Relaxed structures: GeBiSbTe4

Biaxial strain was applied to GeBiSbTe4 in the (001) plane. Positive strain is tensile. Indices refer to the conventional cell of the ordered crystal (C2/m). The atoms and the rest of the lattice relaxed, so that the only stress is the imposed one.

GeBiSbTe4 (C2/m), relaxed in PBE (VASP):
{"group": "C2/m", "cell": {"a": 26.935, "b": 4.343, "c": 7.54, "beta": 95.29}, "sites": [["Bi", "4i", 0.0387, 0.5, 0.69], ["Ge", "4i", 0.247, 0, 0.2496], ["Sb", "4i", 0.0458, 0, 0.1752], ["Te", "4i", 0.1036, 0, 0.5315], ["Te", "4i", 0.1129, 0.5, 0.039], ["Te", "4i", 0.1882, 0, 0.8985], ["Te", "4i", 0.1901, 0.5, 0.3961]]}

GeBiSbTe4 (C2/m), -2% biaxial strain in the (001) plane, relaxed in PBE (VASP):
{"group": "C2/m", "cell": {"a": 26.375, "b": 4.258, "c": 7.72, "beta": 96.44}, "sites": [["Bi", "4i", 0.0391, 0.5, 0.6822], ["Ge", "4i", 0.2481, 0, 0.2471], ["Sb", "4i", 0.0435, 0, 0.1719], ["Te", "4i", 0.1051, 0, 0.5282], ["Te", "4i", 0.1112, 0.5, 0.0402], ["Te", "4i", 0.1878, 0, 0.8996], ["Te", "4i", 0.1902, 0.5, 0.3956]]}

GeBiSbTe4 (C2/m), -1% biaxial strain in the (001) plane, relaxed in PBE (VASP):
{"group": "C2/m", "cell": {"a": 26.638, "b": 4.301, "c": 7.619, "beta": 95.81}, "sites": [["Bi", "4i", 0.039, 0.5, 0.6873], ["Ge", "4i", 0.2476, 0, 0.2483], ["Sb", "4i", 0.0449, 0, 0.1751], ["Te", "4i", 0.1044, 0, 0.5293], ["Te", "4i", 0.1121, 0.5, 0.0393], ["Te", "4i", 0.1881, 0, 0.8985], ["Te", "4i", 0.19, 0.5, 0.3955]]}

GeBiSbTe4 (C2/m), +1% biaxial strain in the (001) plane, relaxed in PBE (VASP):
{"group": "C2/m", "cell": {"a": 27.17, "b": 4.388, "c": 7.48, "beta": 94.79}, "sites": [["Bi", "4i", 0.0385, 0.5, 0.692], ["Ge", "4i", 0.2461, 0, 0.2501], ["Sb", "4i", 0.0468, 0, 0.1746], ["Te", "4i", 0.1025, 0, 0.533], ["Te", "4i", 0.1135, 0.5, 0.039], ["Te", "4i", 0.1881, 0, 0.8986], ["Te", "4i", 0.1901, 0.5, 0.3969]]}

GeBiSbTe4 (C2/m), +2% biaxial strain in the (001) plane, relaxed in PBE (VASP):
{"group": "C2/m", "cell": {"a": 27.434, "b": 4.432, "c": 7.412, "beta": 94.32}, "sites": [["Bi", "4i", 0.0381, 0.5, 0.6943], ["Ge", "4i", 0.2453, 0, 0.2508], ["Sb", "4i", 0.0478, 0, 0.1735], ["Te", "4i", 0.1012, 0, 0.5351], ["Te", "4i", 0.1143, 0.5, 0.0393], ["Te", "4i", 0.188, 0, 0.8988], ["Te", "4i", 0.1903, 0.5, 0.3979]]}

GeBiSbTe4 (C2/m), +2% biaxial strain in the (001) plane, other dimensions held, relaxed in PBE (VASP):
{"group": "C2/m", "cell": {"a": 27.452, "b": 4.432, "c": 7.545, "beta": 95.38}, "sites": [["Bi", "4i", 0.0378, 0.5, 0.694], ["Ge", "4i", 0.2446, 0, 0.2507], ["Sb", "4i", 0.0479, 0, 0.1724], ["Te", "4i", 0.0998, 0, 0.535], ["Te", "4i", 0.1144, 0.5, 0.04], ["Te", "4i", 0.1871, 0, 0.9016], ["Te", "4i", 0.1905, 0.5, 0.3949]]}
